Computed properties of TaNbV2O6 (R3)

The starting structure is a calculated one from the Alexandria database (agm004952208).

Method
The geometry is from PBEsol (VASP, 520 eV cutoff) under symmetry constraints. Single-point runs followed with r2SCAN (GPAW) and v2-sregTM (VASP).

Computing times, on virtual CPUs of a shared Intel Xeon server
Method | k-points | One run
PBEsol (VASP) | 7×7×7 | not given
r2SCAN (GPAW) | 7×7×7 | 11 min on 8 CPUs
v2-sregTM (VASP) | 7×7×7 | not given
PBEsol+DMFT (w2dynamics) | 8×8×8 | not given
One run is the wall time to compute the 10-atom cell from scratch, at fixed geometry with those k-points, plus any analysis of its bands, orbitals and charges, which differs between methods. DMFT's k-points and times are for primitive cells, which can have fewer atoms, and one run covers its bands and all the iterations of its loop.

PBEsol often misses the gap of magnetic compounds like this one. v2-sregTM is a simplified and regularised form of Tao and Mo's meta-GGA. The density of states is a broadened average over interpolated bands, and can be 20% or more from the value at the Fermi level itself. Bulk TaNbV2O6 was computed with parallel spins. At its relaxed geometry under PBEsol, one antiparallel start ends about 55 meV per magnetic atom higher, and no other order was tried.

Structure
The crystal is trigonal (R3). Its primitive cell in POSCAR format:
TaNbV2O6
1.0
2.467 1.4243 5.0204
-2.467 1.4243 5.0204
0 -2.8487 5.0204
O V Nb Ta
6 2 1 1
Direct
0.2682 0.596 0.9249
0.596 0.9249 0.2682
0.9249 0.2682 0.596
0.0908 0.7733 0.4177
0.7733 0.4177 0.0908
0.4177 0.0908 0.7733
0.6834 0.6834 0.6834
0.1841 0.1841 0.1841
0.5057 0.5057 0.5057
0.0052 0.0052 0.0052

Properties
Method | Formation energy (eV/atom) | Spin moment per atom (μB) | Volume per atom (Å³) | Density of states at E_F (states/eV per atom)
PBEsol | −2.369 | 0.37 | 10.58 | 0.44
r2SCAN | n/a | 0.40 | n/a | 0.26
v2-sregTM | n/a | 0.40 | n/a | 0.32

It has no band gap in PBEsol, and the states at the Fermi level are mainly V d and Nb d. The hybrid HSE06 in the program VASP has no result, as it failed a test of convergence. Dynamical mean-field theory (PBEsol+DMFT in w2dynamics; U = 3.1 eV and J = 0.48 eV on Nb d; U = 5.8 eV and J = 0.64 eV on V d; a static U of 8 eV on O p) describes the paramagnet at 600 K. Such results depend on U and J, and some true Mott insulators stay metals. The paramagnet is a bad metal, in which d electrons of V scatter too strongly to form quasiparticles, so it has no mass enhancement. It has unscreened d moments of up to 2.1 μB.